Crystal record: Ba2Li3Se2Te2 (I4/mmm)

This crystal was derived from Ba2Ag3Se2S2 (I4/mmm) by replacing S by Te, then replacing Ag by Li.

The geometry is from r2SCAN (VASP, 520 eV cutoff) under symmetry constraints. Values from PBEsol (GPAW) and the machine-learned potential PET-OMAD-S follow a separate relaxation.

Computing times, on virtual CPUs of a shared Intel Xeon server
Method | k-points | One run
r2SCAN (VASP) | 6×6×6 | not given
PBEsol (GPAW) | 6×6×6 | 3.4 min on 4 CPUs
HSE06 (VASP) | 6×6×6 | not given
PET-OMAD-S | n/a | under 1 s on 1 CPU
One run is the wall time to compute the 9-atom cell from scratch, at fixed geometry with those k-points, plus any analysis of its bands, orbitals and charges, which differs between methods. HSE06 (VASP) takes its exact exchange from every second k-point along each axis.

A machine-learned potential finds that this structure, once disturbed, distorts and gains at least 176 meV per atom. The density of states is a broadened average over interpolated bands, and can be 20% or more from the value at the Fermi level itself.

data_Ba2Li3Se2Te2
_symmetry_space_group_name_H-M 'I4/mmm'
_symmetry_Int_Tables_number 139
_cell_length_a 5.085
_cell_length_b 5.085
_cell_length_c 19.603
_cell_angle_alpha 90
_cell_angle_beta 90
_cell_angle_gamma 90
loop_
_atom_site_label
_atom_site_fract_x
_atom_site_fract_y
_atom_site_fract_z
Te1 0 0.5 0
Se1 0 0 0.1987
Li1 0 0 0
Li2 0 0.5 0.25
Ba1 0 0 0.3777

Property | Method and value
Formation energy (eV/atom) | r2SCAN gives −1.438, PBEsol gives −1.217, PET-OMAD-S gives −1.225
Volume per atom (Å³) | r2SCAN gives 28.16, PBEsol gives 27.17, PET-OMAD-S gives 26.99
Density of states at E_F (states/eV per atom) | r2SCAN gives 0.18, PBEsol gives 0.18

It has no band gap in r2SCAN, and the states at the Fermi level are mainly Te p. It has none in HSE06 either.

At 0 K, PET-OMAD-S finds it unstable against strain.